Relaxed structures: GdS2

In GdS2, one S atom in 16 (next to 5 Gd) was replaced by As or Bi. All runs used one cell of 24 atoms, in which the atoms and the lattice relaxed.

GdS2 (P21/c), spin-polarized, relaxed in HSE06:
{"group": "P2_1/c", "cell": {"a": 7.937, "b": 3.947, "c": 7.912, "beta": 90.15}, "sites": [["Gd", "4e", 0.2243, 0.7102, 0.8705], ["S", "4e", 0.132, 0.2375, 0.6257], ["S", "4e", 0.4965, 0.1563, 0.8912]]}

As substituting for S (next to 5 Gd) in GdS2 (P21/c), 1 in 16, spin-polarized, relaxed in PBEsol:
24
Lattice="0.0167 -7.7855 -0.0054 7.9016 -0.017 0.0212 -0.0093 3.8982 7.7701" pbc="T T T"
S 3.995 -7.165 0.867
S 3.93 -3.262 0.876
Gd 6.058 -4.999 1.018
As 1.143 -4.895 0.964
Gd 6.153 -1.101 1.018
S 1.06 -1.004 0.969
Gd 1.762 -2.989 2.918
S 6.841 -2.979 2.911
Gd 1.772 0.849 2.897
S 6.844 0.948 2.92
S 3.933 -5.194 3.039
S 3.964 -1.291 3.022
S 1.051 -4.832 4.849
S 4.002 -2.598 4.755
S 3.981 1.291 4.771
Gd 6.149 -4.744 4.906
S 1.044 -0.942 4.859
Gd 6.143 -0.85 4.9
Gd 1.791 -2.841 6.741
S 6.854 -2.873 6.828
S 6.824 0.99 6.828
Gd 1.753 1.099 6.764
S 3.906 -0.679 6.896
S 3.956 3.212 6.914

Bi substituting for S (next to 5 Gd) in GdS2 (P21/c), 1 in 16, spin-polarized, relaxed in PBEsol:
24
Lattice="0.0393 -7.8814 -0.0036 7.9313 -0.0395 0.008 -0.0336 3.9445 7.851" pbc="T T T"
S 4.034 -7.334 0.858
S 3.892 -3.307 0.874
Gd 5.91 -5.123 1.032
Bi 1.133 -4.98 0.973
Gd 6.209 -1.149 1.018
S 1.084 -1.027 0.978
S 6.854 -3.036 2.926
S 6.876 0.941 2.921
Gd 1.767 -2.937 3.019
Gd 1.831 0.766 2.981
S 3.928 -5.279 3.098
S 4.003 -1.318 3.054
S 4.049 -2.612 4.796
S 4.009 1.306 4.823
S 1.064 -4.887 4.872
S 1.047 -0.965 4.936
Gd 6.179 -0.846 4.943
Gd 6.19 -4.79 4.956
Gd 1.853 -2.96 6.726
Gd 1.767 1.188 6.781
S 6.881 -2.904 6.903
S 6.836 1.006 6.874
S 3.868 -0.688 6.957
S 3.98 3.219 6.965
